Relaxed structures: NO2

Hydrostatic pressure was applied to NO2. The atoms and the lattice relaxed at each pressure.

NO2 (Im-3), relaxed in HSE06+D3 (VASP) (doubtful: two programs disagree under rVV10):
{"group": "Im-3", "cell": {"a": 7.834}, "sites": [["N", "12d", 0, 0, 0.3897], ["O", "24g", 0, 0.3308, 0.1398]]}

NO2 (Im-3), relaxed in LDA (SIESTA):
{"group": "Im-3", "cell": {"a": 7.298}, "sites": [["N", "12d", 0, 0, 0.381], ["O", "24g", 0, 0.317, 0.1524]]}

NO2 (Im-3), at 1 GPa, relaxed in HSE06+D3 (VASP):
{"group": "Im-3", "cell": {"a": 7.627}, "sites": [["N", "12d", 0, 0, 0.3873], ["O", "24g", 0, 0.3268, 0.1435]]}

NO2 (Im-3), at 1 GPa, relaxed in rVV10 (our DFT code):
{"group": "Im-3", "cell": {"a": 7.57}, "sites": [["N", "12d", 0, 0, 0.3774], ["O", "24g", 0, 0.3161, 0.1464]]}

NO2 (Im-3), at 1 GPa, relaxed in r2SCAN+D3(BJ) (our DFT code):
{"group": "Im-3", "cell": {"a": 7.524}, "sites": [["N", "12d", 0, 0, 0.3811], ["O", "24g", 0, 0.3204, 0.1453]]}

NO2 (Im-3), at 2 GPa, relaxed in HSE06+D3 (VASP):
{"group": "Im-3", "cell": {"a": 7.492}, "sites": [["N", "12d", 0, 0, 0.3858], ["O", "24g", 0, 0.3242, 0.146]]}

NO2 (Im-3), at 2 GPa, relaxed in rVV10 (our DFT code):
{"group": "Im-3", "cell": {"a": 7.463}, "sites": [["N", "12d", 0, 0, 0.3766], ["O", "24g", 0, 0.3145, 0.1484]]}

NO2 (Im-3), at 2 GPa, relaxed in r2SCAN+D3(BJ) (our DFT code):
{"group": "Im-3", "cell": {"a": 7.412}, "sites": [["N", "12d", 0, 0, 0.38], ["O", "24g", 0, 0.3185, 0.1474]]}

NO2 (Im-3), at 3 GPa, relaxed in HSE06+D3 (VASP):
{"group": "Im-3", "cell": {"a": 7.394}, "sites": [["N", "12d", 0, 0, 0.3848], ["O", "24g", 0, 0.3224, 0.1478]]}

NO2 (Im-3), at 3 GPa, relaxed in rVV10 (our DFT code):
{"group": "Im-3", "cell": {"a": 7.38}, "sites": [["N", "12d", 0, 0, 0.3761], ["O", "24g", 0, 0.3134, 0.1501]]}

NO2 (Im-3), at 3 GPa, relaxed in r2SCAN+D3(BJ) (our DFT code):
{"group": "Im-3", "cell": {"a": 7.326}, "sites": [["N", "12d", 0, 0, 0.3793], ["O", "24g", 0, 0.3171, 0.1491]]}

NO2 (Im-3), at 4 GPa, relaxed in HSE06+D3 (VASP) (doubtful: two programs disagree under rVV10):
{"group": "Im-3", "cell": {"a": 7.31}, "sites": [["N", "12d", 0, 0, 0.384], ["O", "24g", 0, 0.3209, 0.1495]]}

NO2 (Im-3), at 4 GPa, relaxed in rVV10 (our DFT code) (doubtful: two programs disagree under rVV10):
{"group": "Im-3", "cell": {"a": 7.312}, "sites": [["N", "12d", 0, 0, 0.3757], ["O", "24g", 0, 0.3125, 0.1514]]}

NO2 (Im-3), at 4 GPa, relaxed in r2SCAN+D3(BJ) (our DFT code) (doubtful: two programs disagree under rVV10):
{"group": "Im-3", "cell": {"a": 7.256}, "sites": [["N", "12d", 0, 0, 0.3788], ["O", "24g", 0, 0.316, 0.1505]]}

NO2 (Im-3), at 4 GPa, relaxed in LDA (SIESTA):
{"group": "Im-3", "cell": {"a": 7.052}, "sites": [["N", "12d", 0, 0, 0.3789], ["O", "24g", 0, 0.3128, 0.1574]]}
